Relaxed structures: W2MoN3

Films of W2MoN3 with (010) faces were cut to different thicknesses. Each has the bulk's composition, and bare surfaces. Indices refer to the conventional cell of the ordered crystal (Cm). On the hexagonal axes of the simpler crystal in which Mo and W aren't told apart, (010) is of the type {11-20}. The in-plane lattice was held at the bulk's, and all atoms relaxed.

The (010) surface of W2MoN3 (Cm), 4.3 Å film, relaxed in PBE:
18
Lattice="5.7542 0.0071 0 -1.4017 7.4736 0 0 0 15.8745" pbc="T T F"
N 4.976 0.434 6.575
N 0.688 2.923 6.582
N 2.163 5.444 6.587
W 4.451 2.437 6.662
Mo 0.099 4.932 6.664
W 1.577 7.416 6.667
Mo 0.7 1.263 7.937
N 2.831 1.729 7.937
W 2.11 3.778 7.937
N 4.238 4.189 7.937
W 3.599 6.249 7.937
N -0.038 6.685 7.937
W 4.451 2.437 9.212
Mo 0.099 4.932 9.21
W 1.577 7.416 9.208
N 4.976 0.434 9.299
N 0.688 2.923 9.293
N 2.163 5.444 9.288

The (010) surface of W2MoN3 (Cm), 5.7 Å film, relaxed in PBE:
24
Lattice="5.7542 0.0071 0 -1.4017 7.4736 0 0 0 17.3117" pbc="T T F"
N 4.967 0.431 6.597
N 0.687 2.924 6.57
N 2.158 5.462 6.589
W 4.451 2.423 6.679
Mo 0.108 4.936 6.696
W 1.557 7.429 6.707
W 2.153 3.752 7.838
Mo 0.72 1.251 7.907
N 2.872 1.701 7.92
N 4.266 4.153 7.882
W 3.625 6.244 7.885
N 0.002 6.671 7.926
N 4.967 0.416 9.43
W 4.325 2.508 9.427
N 0.703 2.934 9.386
Mo 0.019 4.988 9.405
N 2.171 5.438 9.391
W 2.854 0.015 9.474
Mo 0.809 1.199 10.615
W 2.258 3.692 10.605
W 3.75 6.16 10.633
N 2.858 1.725 10.723
N 4.266 4.168 10.715
N -0.013 6.661 10.742

The (010) surface of W2MoN3 (Cm), 7.2 Å film, relaxed in PBE:
30
Lattice="5.7542 0.0071 0 -1.4017 7.4736 0 0 0 18.7489" pbc="T T F"
N 4.976 0.415 6.573
N 0.708 2.905 6.565
N 2.19 5.452 6.58
W 4.46 2.421 6.663
Mo 0.12 4.927 6.681
W 1.563 7.428 6.654
W 2.132 3.766 7.841
Mo 0.711 1.253 7.915
N 2.865 1.694 7.931
N 4.26 4.147 7.902
W 3.624 6.241 7.88
N 0.018 6.684 7.935
W 2.856 0.009 9.374
N 5.003 0.363 9.374
W 4.285 2.529 9.374
N 0.709 2.945 9.374
Mo -0.031 5.01 9.374
N 2.24 5.448 9.374
Mo 0.711 1.253 10.834
N 2.865 1.694 10.818
N 4.26 4.147 10.847
N 0.018 6.684 10.814
W 2.132 3.766 10.908
W 3.624 6.241 10.869
W 4.46 2.421 12.085
Mo 0.12 4.927 12.068
W 1.563 7.428 12.095
N 4.976 0.415 12.176
N 0.708 2.905 12.184
N 2.19 5.452 12.169

The (010) surface of W2MoN3 (Cm), 8.6 Å film, relaxed in PBE:
36
Lattice="5.7542 0.0071 0 -1.4017 7.4736 0 0 0 20.1861" pbc="T T F"
N 0.717 2.907 6.55
N 4.996 0.401 6.572
N 2.2 5.439 6.584
W 4.459 2.414 6.676
Mo 0.112 4.932 6.7
W 1.57 7.424 6.686
W 2.131 3.761 7.821
Mo 0.713 1.258 7.87
N 2.862 1.7 7.92
N 4.253 4.151 7.886
W 3.618 6.245 7.882
N 0.006 6.683 7.933
W 2.859 0.012 9.386
N 4.999 0.393 9.397
W 4.314 2.513 9.367
N 0.733 2.932 9.379
Mo -0.003 4.999 9.372
N 2.211 5.429 9.394
Mo 0.698 1.263 10.814
N 2.912 1.693 10.792
W 2.158 3.748 10.8
N 4.298 4.129 10.789
W 3.614 6.25 10.82
N 0.032 6.669 10.807
N 4.954 0.414 12.3
W 4.319 2.508 12.304
N 0.707 2.946 12.253
Mo 0.012 4.995 12.316
N 2.161 5.437 12.266
W 2.832 0.025 12.365
Mo 0.813 1.195 13.486
W 2.271 3.687 13.5
W 3.758 6.151 13.51
N 2.901 1.702 13.602
N 4.295 4.138 13.614
N 0.016 6.644 13.636
